Relaxed structures: In2AlGaO6

Shear strain was applied to In2AlGaO6 between [1-100] and [0001]. The strain is the decrease of the right angle between them, in hundredths of a radian. Only the atoms relaxed in the strained cells.

In2AlGaO6 (R3), +0.75% shear strain between [1-100] and [0001], relaxed in PBEsol (VASP):
10
Lattice="-1.5208 -4.5358 -2.6047 2.9906 -4.5189 0 -1.5208 -4.5358 2.6047" pbc="T T T"
O 0.076 -5.576 -2.017
O -1.305 -7.888 -1.036
O 1.501 -7.877 -0.587
In -0.045 -11.794 0
Al -0.031 -8.823 0
In -0.019 -4.965 0
Ga -0.004 -1.985 0
O -1.815 -5.587 0.921
O 1.676 -5.574 1.094
O -0.289 -7.884 1.624

In2AlGaO6 (R3), +1.5% shear strain between [1-100] and [0001], relaxed in PBEsol (VASP):
10
Lattice="-1.5378 -4.5415 -2.6047 2.9736 -4.5076 0 -1.5378 -4.5415 2.6047" pbc="T T T"
O 0.054 -5.573 -2.017
O -1.334 -7.892 -1.038
O 1.468 -7.871 -0.587
In -0.089 -11.794 0.001
Al -0.063 -8.823 0.001
In -0.038 -4.965 0
Ga -0.009 -1.984 -0.001
O -1.835 -5.595 0.92
O 1.656 -5.57 1.094
O -0.318 -7.885 1.627

In2AlGaO6 (R3), +2.25% shear strain between [1-100] and [0001], relaxed in PBEsol (VASP):
10
Lattice="-1.5548 -4.5471 -2.6047 2.9566 -4.4963 0 -1.5548 -4.5471 2.6047" pbc="T T T"
O 0.031 -5.57 -2.018
O -1.364 -7.897 -1.039
O 1.434 -7.865 -0.587
In -0.133 -11.795 0.001
Al -0.094 -8.823 0.001
In -0.058 -4.965 0
Ga -0.013 -1.984 -0.001
O -1.855 -5.602 0.918
O 1.635 -5.565 1.095
O -0.348 -7.887 1.629
